Relaxed structures: Rb2PtAs2

One point defect at a time was put into Rb2PtAs2: Pt interstitial; Li interstitial. The perfect cell has 30 atoms. Its lattice was held, and the atoms relaxed.

Rb2PtAs2 (C2/c), relaxed in HSE06:
{"group": "C2/c", "cell": {"a": 6.787, "b": 14.579, "c": 6.374, "beta": 90.0}, "sites": [["As", "8f", 0.1775, 0.1037, 0.2501], ["Pt", "4a", 0, 0, 0], ["Rb", "4e", 0, 0.2063, 0.75], ["Rb", "4e", 0, 0.4174, 0.25]]}

Rb2PtAs2 (C2/c), relaxed in PBEsol:
{"group": "C2/c", "cell": {"a": 6.587, "b": 14.623, "c": 6.212, "beta": 90.0}, "sites": [["As", "8f", 0.1846, 0.1054, 0.2498], ["Pt", "4a", 0, 0, 0], ["Rb", "4e", 0, 0.2051, 0.75], ["Rb", "4e", 0, 0.4178, 0.25]]}

Rb2PtAs2 (C2/c), relaxed in r2SCAN:
{"group": "C2/c", "cell": {"a": 6.712, "b": 14.609, "c": 6.319, "beta": 90.0}, "sites": [["As", "8f", 0.1803, 0.1049, 0.2498], ["Pt", "4a", 0, 0, 0], ["Rb", "4e", 0, 0.2051, 0.75], ["Rb", "4e", 0, 0.4165, 0.25]]}

A neutral Pt interstitial in Rb2PtAs2 (C2/c), 30-atom cell, relaxed in HSE06:
31
Lattice="-6.7869 0 6.3737 3.3934 -7.2897 6.3737 3.3934 7.2897 6.3737" pbc="T T T"
Pt -0.052 0.037 3.202
Rb -3.409 -1.189 4.805
Rb -0.047 -3.096 4.933
As -1.214 1.524 4.851
As 1.187 1.461 4.85
Pt -0.054 -0.052 6.409
Pt -6.762 0.038 6.411
Rb -0.235 -5.912 7.996
Rb 3.379 -4.289 7.993
As -1.259 -1.585 7.993
As 1.153 -1.602 7.973
As -5.331 -1.173 8.021
Rb 3.379 0.956 7.99
Rb -3.19 1.377 7.989
Rb 0.127 2.981 8.038
Pt 3.377 4.282 7.993
As 1.907 6.12 7.964
Pt -0.035 -0.084 9.577
As -2.208 -5.765 11.133
Rb -3.428 -1.285 11.123
As 5.572 1.462 11.137
Rb -3.377 4.194 11.052
Rb -0.015 -3.035 11.18
Rb 3.396 -1.28 11.233
As -1.218 1.413 11.188
As 1.187 1.416 11.17
Pt 0.008 -0.084 12.779
Rb -0.158 2.979 14.319
As -1.182 -1.602 14.384
As 1.23 -1.583 14.367
Pt 0.023 -0.051 15.95

A neutral Pt interstitial in Rb2PtAs2 (C2/c), 30-atom cell, relaxed in PBEsol:
31
Lattice="-6.5869 0 6.2119 3.2934 -7.3117 6.2119 3.2934 7.3117 6.2119" pbc="T T T"
Pt -0.09 0.014 3.13
Rb -3.307 -1.195 4.683
As 1.199 1.477 4.714
As -1.225 1.561 4.733
Rb -0.044 -3.092 4.81
Pt -6.525 0.014 6.236
Pt -0.049 -0.046 6.249
As 1.806 6.1 7.736
Rb -0.197 -5.931 7.786
Rb 3.279 -4.331 7.789
As -1.283 -1.597 7.793
As 1.158 -1.624 7.776
As -5.129 -1.214 7.843
Rb 3.279 0.988 7.79
Rb -3.126 1.379 7.792
Rb 0.125 2.973 7.826
Pt 3.278 4.253 7.788
Pt -0.043 -0.076 9.339
As -2.096 -5.751 10.845
Rb -3.278 4.22 10.768
Rb -0.014 -3.023 10.896
Rb -3.318 -1.278 10.888
Rb 3.289 -1.278 10.903
As -1.227 1.456 10.91
As 1.198 1.456 10.881
As 5.359 1.477 10.866
Pt 0.014 -0.076 12.452
As -1.187 -1.624 14.014
As 1.254 -1.597 13.997
Rb -0.155 2.974 13.965
Pt 0.02 -0.046 15.542

A neutral Pt interstitial in Rb2PtAs2 (C2/c), 30-atom cell, relaxed in r2SCAN:
31
Lattice="-6.7119 0 6.3194 3.356 -7.3046 6.3194 3.356 7.3046 6.3194" pbc="T T T"
Pt -0.067 0.027 3.177
Rb -3.37 -1.205 4.764
As -1.216 1.548 4.815
As 1.196 1.475 4.803
Rb -0.048 -3.084 4.885
Pt -6.671 0.027 6.351
Pt -0.049 -0.049 6.357
Rb -0.217 -5.9 7.919
Rb 3.341 -4.322 7.924
As -1.268 -1.598 7.925
As 1.154 -1.626 7.909
Rb 3.341 0.966 7.924
Rb -3.169 1.405 7.929
Pt 3.341 4.274 7.925
As 1.865 6.116 7.887
As -5.249 -1.19 7.96
Rb 0.14 2.972 7.965
Pt -0.04 -0.079 9.495
As -2.17 -5.756 11.033
As 5.487 1.475 11.046
Rb -3.337 4.22 10.964
Rb -0.015 -3.024 11.083
Rb -3.385 -1.299 11.053
Rb 3.354 -1.3 11.114
As -1.221 1.437 11.093
As 1.192 1.438 11.075
Pt 0.011 -0.08 12.671
As 1.237 -1.598 14.244
Rb -0.169 2.971 14.203
As -1.184 -1.625 14.259
Pt 0.018 -0.05 15.813

A neutral Li interstitial in Rb2PtAs2 (C2/c), 30-atom cell, spin-polarized, relaxed in HSE06:
31
Lattice="-6.7869 0 6.3737 3.3934 -7.2897 6.3737 3.3934 7.2897 6.3737" pbc="T T T"
Pt -0.011 -0.034 0.206
Pt 1.377 0.172 2.727
Li -0.854 -0.164 3.462
Rb 0 -3.103 4.786
As 1.196 1.402 4.777
As -1.245 1.822 4.879
Rb -3.638 -1.194 5.091
Pt -0.229 -0.034 6.247
As 1.089 -1.525 7.799
As 1.993 5.59 7.849
As -5.762 -1.897 7.942
Rb -3.03 1.691 7.862
Rb 3.315 -4.266 8.031
As -1.318 -1.463 7.967
Rb 3.393 1.127 8.011
Rb 0.113 2.937 7.993
Pt 0.039 -0.042 9.522
Rb -0.094 -2.996 11.112
Rb 3.333 -1.442 11.228
Rb -3.271 -1.258 11.201
As -1.127 1.432 11.187
As 1.275 1.361 11.192
Rb -3.465 4.143 11.179
As -2.297 -5.779 11.305
As 5.49 1.35 11.32
Pt 0.024 -0.086 12.816
As -1.224 -1.54 14.441
Rb 3.284 1.132 14.355
Rb 0.022 2.903 14.397
As 1.178 -1.576 14.466
Pt -0.023 -0.064 16.077

A neutral Li interstitial in Rb2PtAs2 (C2/c), 30-atom cell, spin-polarized, relaxed in PBEsol:
31
Lattice="-6.5869 0 6.2119 3.2934 -7.3117 6.2119 3.2934 7.3117 6.2119" pbc="T T T"
Pt -0.014 -0.033 0.172
Pt 1.357 0.17 2.63
Li -0.845 -0.193 3.413
Rb -0.01 -3.087 4.674
As 1.238 1.4 4.67
As -1.215 1.848 4.762
Rb -3.545 -1.197 4.965
Pt -0.235 -0.032 6.105
As 1.1 -1.548 7.622
As 1.855 5.625 7.628
As -5.587 -1.921 7.722
Rb -2.922 1.725 7.687
Rb 3.21 -4.315 7.816
As -1.335 -1.471 7.796
Rb 3.32 1.102 7.796
Rb 0.16 2.922 7.802
Pt 0.048 -0.034 9.307
Rb -0.085 -2.997 10.835
Rb 3.216 -1.414 10.901
Rb -3.172 -1.29 10.922
As 1.279 1.416 10.931
As -1.149 1.465 10.921
Rb -3.381 4.175 10.882
As -2.187 -5.777 10.985
As 5.274 1.385 11.002
Pt 0.025 -0.086 12.498
Rb 3.173 1.15 14.014
Rb 0.015 2.91 14.032
As -1.221 -1.604 14.057
As 1.204 -1.62 14.088
Pt -0.027 -0.077 15.647

A neutral Li interstitial in Rb2PtAs2 (C2/c), 30-atom cell, spin-polarized, relaxed in r2SCAN:
31
Lattice="-6.7119 0 6.3194 3.356 -7.3046 6.3194 3.356 7.3046 6.3194" pbc="T T T"
Pt -0.003 -0.038 0.201
Pt 1.378 0.16 2.702
Li -0.845 -0.175 3.449
Rb 0 -3.09 4.749
As 1.217 1.4 4.741
As -1.235 1.843 4.828
Rb -3.603 -1.233 5.04
Pt -0.253 -0.033 6.19
As 1.094 -1.527 7.739
Rb -2.998 1.719 7.797
As 1.939 5.599 7.781
As -5.694 -1.922 7.87
As -1.326 -1.472 7.91
Rb 3.372 1.153 7.937
Rb 0.124 2.919 7.93
Rb 3.273 -4.293 7.957
Pt 0.041 -0.035 9.451
Rb -0.091 -2.984 11.019
Rb 3.284 -1.439 11.107
Rb -3.231 -1.294 11.118
As 1.27 1.397 11.106
As -1.143 1.455 11.101
Rb -3.441 4.169 11.075
As -2.242 -5.785 11.2
As 5.42 1.372 11.218
Pt 0.022 -0.082 12.712
Rb 3.24 1.155 14.237
As -1.228 -1.568 14.313
As 1.184 -1.603 14.335
Rb 0.026 2.898 14.283
Pt -0.019 -0.071 15.934
